Crystal record: TiWGeSi3 (P4mm)

This crystal was built from TaWGeSi3 (P4mm; itself made from WSi2 by substitution) by replacing Ta by Ti.

Method
We optimised the atoms and lattice with plane-wave r2SCAN, keeping the symmetry. For comparison we relaxed it with the hybrid HSE06.

Computing times, on virtual CPUs of a shared Intel Xeon server
Method | k-points | One run
r2SCAN | 12×12×5 | 1.8 min on 1 CPU
r2SCAN+SOC | 12×12×5 | 3.2 min on 1 CPU
HSE06 | 10×10×4 | 1.7 min on 4 CPUs
One run is the wall time to compute the 6-atom cell from scratch, at fixed geometry with those k-points, plus any analysis of its bands, orbitals and charges, which differs between methods.

The plasma energy is the unscreened one, from the bands' slopes on the Fermi surface, which was sampled on a fine grid of its own, and not on the k-mesh. It is not the plasmon's energy, which is shifted by transitions between bands. Among metals that have been measured, Drude fits to optical data mostly come within 10% of such values for simple and noble metals. They are up to about 40% lower for transition metals and their compounds, and lower still for strongly correlated ones. The mean over directions is a root mean square. Spin-orbit coupling can matter with W: in tests on metals with 5d elements, it lowered the plasma energy by 5% typically and 17% at most. The resistivity is only the part that phonons cause in a perfect, ordered crystal, by the Boltzmann equation with harmonic phonons and no thermal expansion. In tests, half of 74 compounds measured 1.1 to 2 times r2SCAN's value, or 1.2 to 2.1 times PBEsol's, in part from their defects. A quarter measured more, carbides often several times as much, and a few about a third less than was computed. Spin-orbit coupling is left out, and can matter with W: in tests with Ta, W, Re, Ir and Pt, leaving it out put the resistivity 4 to 36% low. The mean over directions is the inverse of the mean conductivity, and is near a polycrystal's value. HSE06 tends to make a metal's bands too wide and its moments too large, so a GGA is often nearer to measurement.

Properties
Formation energy (eV/atom): r2SCAN gives −0.238, HSE06 gives −0.284
Volume per atom (Å³): r2SCAN gives 14.11, HSE06 gives 14.03
Resistivity from phonons at 300 K (mean over directions), in μΩ cm: r2SCAN gives 17.4
Drude plasma energy (mean over directions), in eV: r2SCAN gives 4.64

It has no band gap in r2SCAN, and the states at the Fermi level are mainly Ti d and W d. It has none in HSE06 either.

Stability
At 0 K, r2SCAN finds no imaginary vibration in a supercell of 192 atoms.

Structure
The crystal is tetragonal (P4mm). Its primitive cell in extended XYZ format, in Å:
6
Lattice="3.2318 0 0 0 3.2318 0 0 0 8.1048" pbc="T T T"
Si 0 0 2.729
Si 0 0 5.441
Si 1.616 1.616 6.736
Ge 1.616 1.616 1.341
Ti 1.616 1.616 4.066
W 0 0 8.053